Relaxed structures: Co2NiAl3

One point defect at a time was put into Co2NiAl3: Al vacancy (next to 6 Al, 3 Co and 3 Ni); Ni vacancy; Co-on-Ni antisite. The perfect cell has 54 atoms. Its lattice was held, and the atoms relaxed.

Co2NiAl3 (P3m1), spin-polarized, relaxed in r2SCAN:
{"group": "P3m1", "cell": {"a": 2.702, "c": 11.86}, "sites": [["Al", "1a", 0, 0, 0.4018], ["Al", "1c", "2/3", "1/3", 0.5997], ["Al", "1c", "2/3", "1/3", 0.9179], ["Co", "1a", 0, 0, 0.0842], ["Co", "1c", "2/3", "1/3", 0.2393], ["Ni", "1a", 0, 0, 0.7571]]}

A neutral Al vacancy (next to 6 Al, 3 Co and 3 Ni) in Co2NiAl3 (P3m1), 54-atom cell, spin-polarized, relaxed in r2SCAN:
{"group": "R3m", "cell": {"a": 8.107, "c": 35.58}, "sites": [["Al", "3a", 0, 0, 0.0229], ["Al", "3a", 0, 0, 0.2485], ["Al", "3a", 0, 0, 0.3552], ["Al", "3a", 0, 0, 0.6894], ["Al", "3a", 0, 0, 0.9158], ["Al", "9b", 0.2216, 0.1108, 0.7545], ["Al", "9b", 0.2221, 0.4443, 0.0876], ["Al", "9b", 0.2222, 0.4444, 0.7554], ["Al", "18c", 0, 0.3257, 0.5836], ["Al", "18c", 0.0001, 0.3332, 0.3553], ["Co", "3a", 0, 0, 0.1443], ["Co", "3a", 0, 0, 0.4756], ["Co", "3a", 0, 0, 0.8109], ["Co", "9b", 0.2189, 0.4377, 0.8609], ["Co", "9b", 0.2208, 0.4417, 0.5282], ["Co", "9b", 0.222, 0.444, 0.1934], ["Co", "18c", 0.0018, 0.3381, 0.142], ["Ni", "9b", 0.2192, 0.1096, 0.6372], ["Ni", "9b", 0.2212, 0.1106, 0.9699], ["Ni", "9b", 0.2214, 0.1107, 0.3028]]}

A neutral Al vacancy (next to 6 Al, 3 Co and 3 Ni) in Co2NiAl3 (P3m1), 54-atom cell, spin-polarized, relaxed in PBEsol:
{"group": "R3m", "cell": {"a": 8.096, "c": 35.299}, "sites": [["Al", "3a", 0, 0, 0.0227], ["Al", "3a", 0, 0, 0.2484], ["Al", "3a", 0, 0, 0.355], ["Al", "3a", 0, 0, 0.6894], ["Al", "3a", 0, 0, 0.9153], ["Al", "9b", 0.222, 0.4439, 0.0887], ["Al", "9b", 0.2221, 0.4442, 0.7563], ["Al", "9b", 0.2221, 0.1111, 0.7559], ["Al", "18c", 0, 0.3336, 0.0223], ["Al", "18c", 0.0002, 0.3248, 0.5821], ["Co", "3a", 0, 0, 0.1428], ["Co", "3a", 0, 0, 0.4747], ["Co", "3a", 0, 0, 0.809], ["Co", "9b", 0.2166, 0.1083, 0.5274], ["Co", "9b", 0.2209, 0.4418, 0.8614], ["Co", "9b", 0.2215, 0.443, 0.528], ["Co", "18c", 0.0005, 0.3313, 0.4759], ["Ni", "9b", 0.2202, 0.1101, 0.6367], ["Ni", "9b", 0.2216, 0.4432, 0.969], ["Ni", "9b", 0.2219, 0.4438, 0.6361]]}

A neutral Ni vacancy in Co2NiAl3 (P3m1), 54-atom cell, spin-polarized, relaxed in r2SCAN (doubtful: the cells may differ in a second way, such as a distortion that only some of them made, so their differences needn't come from the stated change):
{"group": "R3m", "cell": {"a": 8.107, "c": 35.58}, "sites": [["Al", "3a", 0, 0, 0.3091], ["Al", "3a", 0, 0, 0.6423], ["Al", "3a", 0, 0, 0.9742], ["Al", "9b", 0.1087, 0.5544, 0.1385], ["Al", "9b", 0.1091, 0.5545, 0.2446], ["Al", "9b", 0.11, 0.555, 0.805], ["Al", "9b", 0.1102, 0.2204, 0.909], ["Al", "9b", 0.1105, 0.5552, 0.9115], ["Al", "9b", 0.1109, 0.5554, 0.4732], ["Al", "18c", 0.0003, 0.3334, 0.6447], ["Co", "3a", 0, 0, 0.0853], ["Co", "3a", 0, 0, 0.4187], ["Co", "3a", 0, 0, 0.7541], ["Co", "9b", 0.106, 0.212, 0.6984], ["Co", "9b", 0.1064, 0.2127, 0.031], ["Co", "9b", 0.1073, 0.2146, 0.3646], ["Co", "18c", 0.0003, 0.3321, 0.082], ["Ni", "3a", 0, 0, 0.1922], ["Ni", "3a", 0, 0, 0.5256], ["Ni", "18c", 0.0028, 0.3347, 0.192]]}

A neutral Ni vacancy in Co2NiAl3 (P3m1), 54-atom cell, spin-polarized, relaxed in PBEsol:
{"group": "R3m", "cell": {"a": 8.096, "c": 35.299}, "sites": [["Al", "3a", 0, 0, 0.312], ["Al", "3a", 0, 0, 0.6446], ["Al", "3a", 0, 0, 0.9767], ["Al", "9b", 0.1094, 0.2188, 0.9088], ["Al", "9b", 0.1096, 0.5548, 0.2448], ["Al", "9b", 0.11, 0.555, 0.1374], ["Al", "9b", 0.1108, 0.2216, 0.8059], ["Al", "9b", 0.111, 0.5555, 0.9118], ["Al", "9b", 0.1111, 0.5556, 0.8042], ["Al", "18c", 0.0006, 0.3337, 0.6448], ["Co", "3a", 0, 0, 0.0836], ["Co", "3a", 0, 0, 0.4168], ["Co", "3a", 0, 0, 0.7523], ["Co", "9b", 0.1091, 0.5546, 0.0313], ["Co", "9b", 0.1094, 0.2188, 0.6983], ["Co", "9b", 0.11, 0.22, 0.031], ["Co", "18c", 0.0023, 0.3344, 0.7499], ["Ni", "3a", 0, 0, 0.192], ["Ni", "3a", 0, 0, 0.5252], ["Ni", "18c", 0.0037, 0.335, 0.1916]]}

A neutral Co-on-Ni antisite in Co2NiAl3 (P3m1), 54-atom cell, spin-polarized, relaxed in r2SCAN (doubtful: the cells may differ in a second way, such as a distortion that only some of them made, so their differences needn't come from the stated change):
{"group": "R3m", "cell": {"a": 8.107, "c": 35.58}, "sites": [["Al", "3a", 0, 0, 0.3118], ["Al", "3a", 0, 0, 0.6449], ["Al", "3a", 0, 0, 0.9788], ["Al", "9b", 0.1103, 0.2205, 0.8055], ["Al", "9b", 0.1105, 0.221, 0.9111], ["Al", "9b", 0.1108, 0.2216, 0.2446], ["Al", "9b", 0.1109, 0.2217, 0.5778], ["Al", "9b", 0.1109, 0.2218, 0.1382], ["Al", "9b", 0.1109, 0.2219, 0.4717], ["Al", "18c", 0.0001, 0.333, 0.9765], ["Co", "3a", 0, 0, 0.0813], ["Co", "3a", 0, 0, 0.4146], ["Co", "3a", 0, 0, 0.7479], ["Co", "3a", 0, 0, 0.8591], ["Co", "9b", 0.1054, 0.5527, 0.6983], ["Co", "9b", 0.1057, 0.5528, 0.0313], ["Co", "9b", 0.106, 0.553, 0.3644], ["Co", "18c", 0.0003, 0.3313, 0.7507], ["Ni", "3a", 0, 0, 0.1919], ["Ni", "3a", 0, 0, 0.5252], ["Ni", "18c", 0.0006, 0.3335, 0.1921]]}

A neutral Co-on-Ni antisite in Co2NiAl3 (P3m1), 54-atom cell, spin-polarized, relaxed in PBEsol:
{"group": "R3m", "cell": {"a": 8.096, "c": 35.299}, "sites": [["Al", "3a", 0, 0, 0.3116], ["Al", "3a", 0, 0, 0.6448], ["Al", "3a", 0, 0, 0.9784], ["Al", "9b", 0.1104, 0.2209, 0.8047], ["Al", "9b", 0.1107, 0.2213, 0.911], ["Al", "9b", 0.111, 0.222, 0.1374], ["Al", "9b", 0.111, 0.222, 0.2448], ["Al", "9b", 0.1111, 0.5555, 0.1375], ["Al", "9b", 0.1111, 0.2222, 0.578], ["Al", "18c", 0.0002, 0.3336, 0.6447], ["Co", "3a", 0, 0, 0.0832], ["Co", "3a", 0, 0, 0.4167], ["Co", "3a", 0, 0, 0.7498], ["Co", "3a", 0, 0, 0.8587], ["Co", "9b", 0.1102, 0.5551, 0.698], ["Co", "9b", 0.1107, 0.5554, 0.0312], ["Co", "9b", 0.1109, 0.5555, 0.3644], ["Co", "18c", 0.0001, 0.3324, 0.7501], ["Ni", "3a", 0, 0, 0.1917], ["Ni", "3a", 0, 0, 0.525], ["Ni", "18c", 0.0011, 0.3335, 0.1917]]}
